Relaxed structures: Y5AgIn4

Films of Y5AgIn4 were cut with (110) or (101) faces. Each has the bulk's composition, and bare surfaces. Indices refer to the conventional cell of the ordered crystal (P4/mmm). On the cubic axes of the simpler crystal in which Ag and In aren't told apart, (110) is of the type {110} and (101) is of the type {510}. The in-plane lattice was held at the bulk's, and all atoms relaxed.

Y5AgIn4 (P4/mmm), relaxed in PBEsol:
{"group": "P4/mmm", "cell": {"a": 3.542, "c": 19.908}, "sites": [["Ag", "1d", 0.5, 0.5, 0.5], ["In", "2h", 0.5, 0.5, 0.1027], ["In", "2h", 0.5, 0.5, 0.3083], ["Y", "1a", 0, 0, 0], ["Y", "2g", 0, 0, 0.2051], ["Y", "2g", 0, 0, 0.4089]]}

Y5AgIn4 (P4/mmm), relaxed in r2SCAN+SOC:
{"group": "P4/mmm", "cell": {"a": 3.585, "c": 20.175}, "sites": [["Ag", "1d", 0.5, 0.5, 0.5], ["In", "2h", 0.5, 0.5, 0.1031], ["In", "2h", 0.5, 0.5, 0.3089], ["Y", "1a", 0, 0, 0], ["Y", "2g", 0, 0, 0.2056], ["Y", "2g", 0, 0, 0.4097]]}

The (110) surface of Y5AgIn4 (P4/mmm), 10.0 Å film, relaxed in r2SCAN:
40
Lattice="20.1779 0 0 0 5.0722 0 0 0 20.535" pbc="T T F"
Y 0 2.536 6.36
Y 4.08 2.536 6.388
Y 8.163 2.536 6.416
Y 12.015 2.536 6.416
Y 16.098 2.536 6.388
In 2.027 0 6.489
In 6.132 0 6.468
In 14.046 0 6.468
In 18.151 0 6.489
Ag 10.089 0 6.712
Ag 10.089 2.536 8.77
In 2.069 2.536 8.921
In 18.109 2.536 8.921
Y 8.267 0 9.028
Y 11.91 0 9.028
In 6.231 2.536 8.954
In 13.947 2.536 8.954
Y 0 0 9.083
Y 4.137 0 9.064
Y 16.041 0 9.064
Y 0 2.536 11.452
Y 4.137 2.536 11.471
Y 8.267 2.536 11.507
Y 11.91 2.536 11.507
Y 16.041 2.536 11.471
In 2.069 0 11.614
In 6.231 0 11.581
In 13.947 0 11.581
In 18.109 0 11.614
Ag 10.089 0 11.765
Ag 10.089 2.536 13.823
In 2.027 2.536 14.046
In 18.151 2.536 14.046
Y 4.08 0 14.147
Y 8.163 0 14.119
Y 12.015 0 14.119
Y 16.098 0 14.147
In 6.132 2.536 14.067
In 14.046 2.536 14.067
Y 0 0 14.175

The (110) surface of Y5AgIn4 (P4/mmm), 10.0 Å film, relaxed in PBEsol:
40
Lattice="19.9005 0 0 0 5.0095 0 0 0 20.535" pbc="T T F"
Y 0 2.505 6.39
Y 4.006 2.505 6.44
Y 15.895 2.505 6.44
In 1.986 0 6.534
In 6.034 0 6.545
In 13.866 0 6.545
In 17.914 0 6.534
Y 8.06 2.505 6.466
Y 11.84 2.505 6.466
Ag 9.95 0 6.76
Ag 9.95 2.505 8.791
In 2.027 2.505 8.928
In 17.874 2.505 8.928
Y 8.143 0 9.05
Y 11.757 0 9.05
In 6.131 2.505 8.959
In 13.77 2.505 8.959
Y 0 0 9.097
Y 4.058 0 9.087
Y 15.842 0 9.087
Y 0 2.505 11.438
Y 4.058 2.505 11.448
Y 15.842 2.505 11.448
Y 8.143 2.505 11.485
Y 11.757 2.505 11.485
In 2.027 0 11.607
In 6.131 0 11.576
In 13.77 0 11.576
In 17.874 0 11.607
Ag 9.95 0 11.744
Ag 9.95 2.505 13.775
In 1.986 2.505 14.001
In 6.034 2.505 13.99
In 13.866 2.505 13.99
In 17.914 2.505 14.001
Y 0 0 14.145
Y 4.006 0 14.095
Y 8.06 0 14.069
Y 11.84 0 14.069
Y 15.895 0 14.095

The (110) surface of Y5AgIn4 (P4/mmm), 10.0 Å film, relaxed in r2SCAN+SOC:
40
Lattice="20.1726 0 0 0 5.07 0 0 0 20.535" pbc="T T F"
Y 0 2.535 6.363
Y 4.081 2.535 6.388
Y 8.162 2.535 6.414
Y 12.011 2.535 6.414
Y 16.092 2.535 6.388
In 2.028 0 6.493
In 6.132 0 6.468
In 14.041 0 6.468
In 18.145 0 6.493
Ag 10.086 0 6.713
Ag 10.086 2.535 8.766
In 2.069 2.535 8.922
In 18.103 2.535 8.922
Y 8.266 0 9.028
Y 11.906 0 9.028
In 6.231 2.535 8.954
In 13.942 2.535 8.954
Y 0 0 9.084
Y 4.137 0 9.064
Y 16.035 0 9.064
Y 0 2.535 11.451
Y 4.137 2.535 11.471
Y 8.266 2.535 11.507
Y 11.906 2.535 11.507
Y 16.035 2.535 11.471
In 2.069 0 11.613
In 6.231 0 11.581
In 13.942 0 11.581
In 18.103 0 11.613
Ag 10.086 0 11.769
Ag 10.086 2.535 13.822
In 2.028 2.535 14.042
In 18.145 2.535 14.042
Y 4.081 0 14.147
Y 8.162 0 14.121
Y 12.011 0 14.121
Y 16.092 0 14.147
In 6.132 2.535 14.067
In 14.041 2.535 14.067
Y 0 0 14.172

The (101) surface of Y5AgIn4 (P4/mmm), 10.5 Å film, relaxed in r2SCAN:
30
Lattice="20.4941 0 0 0 3.5866 0 0 0 22.8497" pbc="T T F"
In 1.197 1.793 6.533
Y 12.015 0 6.725
In 5.778 1.793 7.093
Y 15.635 0 7.401
Y 19.491 0 7.834
Y 3.347 0 8.174
Ag 10.196 1.793 8.266
Y 7.776 0 8.91
In 13.481 1.793 8.893
In 17.296 1.793 9.443
In 0.989 1.793 9.751
In 5.248 1.793 10.182
Y 11.236 0 10.405
Y 15.064 0 11.116
Y 19.22 0 11.425
Ag 8.973 1.793 11.425
Y 2.882 0 11.734
Y 6.709 0 12.445
In 12.698 1.793 12.667
In 16.957 1.793 13.098
In 0.649 1.793 13.407
Y 10.169 0 13.94
In 4.464 1.793 13.957
Ag 7.749 1.793 14.584
Y 14.598 0 14.675
Y 18.949 0 15.016
Y 2.31 0 15.448
In 12.167 1.793 15.756
Y 5.93 0 16.125
In 16.749 1.793 16.317

The (101) surface of Y5AgIn4 (P4/mmm), 10.5 Å film, relaxed in PBEsol:
30
Lattice="20.2133 0 0 0 3.5422 0 0 0 22.8497" pbc="T T F"
In 1.5 1.771 6.416
Y 11.937 0 6.883
In 5.526 1.771 7.288
Y 15.519 0 7.419
Y 19.38 0 7.474
Ag 9.853 1.771 8.195
Y 3.197 0 8.449
In 13.422 1.771 9.024
Y 7.484 0 9.085
In 17.344 1.771 9.253
In 0.782 1.771 9.648
Y 11.023 0 10.263
In 4.991 1.771 10.494
Y 15.202 0 11.046
Y 18.956 0 11.425
Ag 8.85 1.771 11.425
Y 2.498 0 11.803
In 12.709 1.771 12.356
Y 6.677 0 12.586
In 16.917 1.771 13.202
In 0.355 1.771 13.596
Y 10.215 0 13.764
In 4.278 1.771 13.825
Y 14.503 0 14.4
Ag 7.846 1.771 14.655
Y 2.18 0 15.431
Y 18.533 0 15.376
In 12.174 1.771 15.562
Y 5.763 0 15.967
In 16.199 1.771 16.434

The (101) surface of Y5AgIn4 (P4/mmm), 10.5 Å film, relaxed in r2SCAN+SOC:
30
Lattice="20.4887 0 0 0 3.585 0 0 0 22.8497" pbc="T T F"
In 1.191 1.793 6.533
Y 12.011 0 6.729
In 5.78 1.793 7.095
Y 15.63 0 7.405
Y 19.483 0 7.837
Y 3.345 0 8.167
Ag 10.198 1.793 8.272
Y 7.779 0 8.907
In 13.477 1.793 8.897
In 17.289 1.793 9.447
In 0.988 1.793 9.75
In 5.245 1.793 10.176
Y 11.236 0 10.412
Y 15.059 0 11.121
Y 19.215 0 11.425
Ag 8.97 1.793 11.425
Y 2.882 0 11.729
Y 6.705 0 12.438
In 12.695 1.793 12.674
In 16.952 1.793 13.099
In 0.651 1.793 13.403
Y 10.161 0 13.943
In 4.464 1.793 13.952
Ag 7.743 1.793 14.578
Y 14.596 0 14.683
Y 18.946 0 15.012
Y 2.311 0 15.445
In 12.16 1.793 15.755
Y 5.929 0 16.12
In 16.75 1.793 16.316
